Relaxed structures: CoNi3

Biaxial strain was applied to CoNi3 in the (0001) plane. Positive strain is tensile. The atoms and the rest of the lattice relaxed, so that the only stress is the imposed one.

CoNi3 (P-6m2), spin-polarized, relaxed in r2SCAN (our DFT code):
{"group": "P-6m2", "cell": {"a": 2.46, "c": 8.072}, "sites": [["Co", "1a", 0, 0, 0], ["Ni", "1b", 0, 0, 0.5], ["Ni", "2h", "1/3", "2/3", 0.2483]]}

CoNi3 (P-6m2), spin-polarized, relaxed in N12 (VASP):
{"group": "P-6m2", "cell": {"a": 2.454, "c": 7.998}, "sites": [["Co", "1a", 0, 0, 0], ["Ni", "1b", 0, 0, 0.5], ["Ni", "2h", "1/3", "2/3", 0.2475]]}

CoNi3 (P-6m2), spin-polarized, relaxed in LDA (our DFT code):
{"group": "P-6m2", "cell": {"a": 2.423, "c": 7.904}, "sites": [["Co", "1a", 0, 0, 0], ["Ni", "1b", 0, 0, 0.5], ["Ni", "2h", "1/3", "2/3", 0.2474]]}

CoNi3 (P-6m2), spin-polarized, relaxed in r2SCAN+rVV10 (our DFT code):
{"group": "P-6m2", "cell": {"a": 2.452, "c": 8.041}, "sites": [["Co", "1a", 0, 0, 0], ["Ni", "1b", 0, 0, 0.5], ["Ni", "2h", "1/3", "2/3", 0.2483]]}

CoNi3 (P-6m2), +0.5% biaxial strain in the (0001) plane, spin-polarized, relaxed in r2SCAN (our DFT code):
{"group": "P-6m2", "cell": {"a": 2.473, "c": 8.048}, "sites": [["Co", "1a", 0, 0, 0], ["Ni", "1b", 0, 0, 0.5], ["Ni", "2h", "1/3", "2/3", 0.2483]]}

CoNi3 (P-6m2), +0.5% biaxial strain in the (0001) plane, spin-polarized, relaxed in PBEsol (VASP):
{"group": "P-6m2", "cell": {"a": 2.461, "c": 7.97}, "sites": [["Co", "1a", 0, 0, 0], ["Ni", "1b", 0, 0, 0.5], ["Ni", "2h", "1/3", "2/3", 0.2473]]}

CoNi3 (P-6m2), +0.5% biaxial strain in the (0001) plane, spin-polarized, relaxed in N12 (VASP):
{"group": "P-6m2", "cell": {"a": 2.466, "c": 7.969}, "sites": [["Co", "1a", 0, 0, 0], ["Ni", "1b", 0, 0, 0.5], ["Ni", "2h", "1/3", "2/3", 0.2475]]}

CoNi3 (P-6m2), +0.5% biaxial strain in the (0001) plane, spin-polarized, relaxed in LDA (our DFT code):
{"group": "P-6m2", "cell": {"a": 2.435, "c": 7.877}, "sites": [["Co", "1a", 0, 0, 0], ["Ni", "1b", 0, 0, 0.5], ["Ni", "2h", "1/3", "2/3", 0.2474]]}

CoNi3 (P-6m2), +0.5% biaxial strain in the (0001) plane, spin-polarized, relaxed in r2SCAN+rVV10 (our DFT code):
{"group": "P-6m2", "cell": {"a": 2.465, "c": 8.016}, "sites": [["Co", "1a", 0, 0, 0], ["Ni", "1b", 0, 0, 0.5], ["Ni", "2h", "1/3", "2/3", 0.2483]]}

CoNi3 (P-6m2), +1% biaxial strain in the (0001) plane, spin-polarized, relaxed in r2SCAN (our DFT code):
{"group": "P-6m2", "cell": {"a": 2.485, "c": 8.023}, "sites": [["Co", "1a", 0, 0, 0], ["Ni", "1b", 0, 0, 0.5], ["Ni", "2h", "1/3", "2/3", 0.2483]]}

CoNi3 (P-6m2), +1% biaxial strain in the (0001) plane, spin-polarized, relaxed in PBEsol (VASP):
{"group": "P-6m2", "cell": {"a": 2.473, "c": 7.944}, "sites": [["Co", "1a", 0, 0, 0], ["Ni", "1b", 0, 0, 0.5], ["Ni", "2h", "1/3", "2/3", 0.2473]]}

CoNi3 (P-6m2), +1% biaxial strain in the (0001) plane, spin-polarized, relaxed in N12 (VASP):
{"group": "P-6m2", "cell": {"a": 2.478, "c": 7.941}, "sites": [["Co", "1a", 0, 0, 0], ["Ni", "1b", 0, 0, 0.5], ["Ni", "2h", "1/3", "2/3", 0.2474]]}

CoNi3 (P-6m2), +1% biaxial strain in the (0001) plane, spin-polarized, relaxed in LDA (our DFT code):
{"group": "P-6m2", "cell": {"a": 2.447, "c": 7.85}, "sites": [["Co", "1a", 0, 0, 0], ["Ni", "1b", 0, 0, 0.5], ["Ni", "2h", "1/3", "2/3", 0.2474]]}

CoNi3 (P-6m2), +1% biaxial strain in the (0001) plane, spin-polarized, relaxed in r2SCAN+rVV10 (our DFT code):
{"group": "P-6m2", "cell": {"a": 2.477, "c": 7.991}, "sites": [["Co", "1a", 0, 0, 0], ["Ni", "1b", 0, 0, 0.5], ["Ni", "2h", "1/3", "2/3", 0.2483]]}

CoNi3 (P-6m2), +1.5% biaxial strain in the (0001) plane, spin-polarized, relaxed in r2SCAN (our DFT code):
{"group": "P-6m2", "cell": {"a": 2.497, "c": 7.998}, "sites": [["Co", "1a", 0, 0, 0], ["Ni", "1b", 0, 0, 0.5], ["Ni", "2h", "1/3", "2/3", 0.2482]]}

CoNi3 (P-6m2), +1.5% biaxial strain in the (0001) plane, spin-polarized, relaxed in PBEsol (VASP):
{"group": "P-6m2", "cell": {"a": 2.485, "c": 7.917}, "sites": [["Co", "1a", 0, 0, 0], ["Ni", "1b", 0, 0, 0.5], ["Ni", "2h", "1/3", "2/3", 0.2473]]}

CoNi3 (P-6m2), +1.5% biaxial strain in the (0001) plane, spin-polarized, relaxed in N12 (VASP):
{"group": "P-6m2", "cell": {"a": 2.491, "c": 7.913}, "sites": [["Co", "1a", 0, 0, 0], ["Ni", "1b", 0, 0, 0.5], ["Ni", "2h", "1/3", "2/3", 0.2474]]}

CoNi3 (P-6m2), +1.5% biaxial strain in the (0001) plane, spin-polarized, relaxed in LDA (our DFT code):
{"group": "P-6m2", "cell": {"a": 2.459, "c": 7.823}, "sites": [["Co", "1a", 0, 0, 0], ["Ni", "1b", 0, 0, 0.5], ["Ni", "2h", "1/3", "2/3", 0.2474]]}

CoNi3 (P-6m2), +1.5% biaxial strain in the (0001) plane, spin-polarized, relaxed in r2SCAN+rVV10 (our DFT code):
{"group": "P-6m2", "cell": {"a": 2.489, "c": 7.967}, "sites": [["Co", "1a", 0, 0, 0], ["Ni", "1b", 0, 0, 0.5], ["Ni", "2h", "1/3", "2/3", 0.2483]]}

CoNi3 (P-6m2), +1.5% biaxial strain in the (0001) plane, other dimensions held, spin-polarized, relaxed in r2SCAN (our DFT code):
{"group": "P-6m2", "cell": {"a": 2.497, "c": 8.072}, "sites": [["Co", "1a", 0, 0, 0], ["Ni", "1b", 0, 0, 0.5], ["Ni", "2h", "1/3", "2/3", 0.2482]]}

CoNi3 (P-6m2), +1.5% biaxial strain in the (0001) plane, other dimensions held, spin-polarized, relaxed in PBEsol (VASP):
{"group": "P-6m2", "cell": {"a": 2.485, "c": 7.996}, "sites": [["Co", "1a", 0, 0, 0], ["Ni", "1b", 0, 0, 0.5], ["Ni", "2h", "1/3", "2/3", 0.2471]]}

CoNi3 (P-6m2), +1.5% biaxial strain in the (0001) plane, other dimensions held, spin-polarized, relaxed in N12 (VASP):
{"group": "P-6m2", "cell": {"a": 2.491, "c": 7.998}, "sites": [["Co", "1a", 0, 0, 0], ["Ni", "1b", 0, 0, 0.5], ["Ni", "2h", "1/3", "2/3", 0.2472]]}

CoNi3 (P-6m2), +1.5% biaxial strain in the (0001) plane, other dimensions held, spin-polarized, relaxed in LDA (our DFT code):
{"group": "P-6m2", "cell": {"a": 2.459, "c": 7.904}, "sites": [["Co", "1a", 0, 0, 0], ["Ni", "1b", 0, 0, 0.5], ["Ni", "2h", "1/3", "2/3", 0.2472]]}

CoNi3 (P-6m2), +1.5% biaxial strain in the (0001) plane, other dimensions held, spin-polarized, relaxed in r2SCAN+rVV10 (our DFT code):
{"group": "P-6m2", "cell": {"a": 2.489, "c": 8.04}, "sites": [["Co", "1a", 0, 0, 0], ["Ni", "1b", 0, 0, 0.5], ["Ni", "2h", "1/3", "2/3", 0.2483]]}
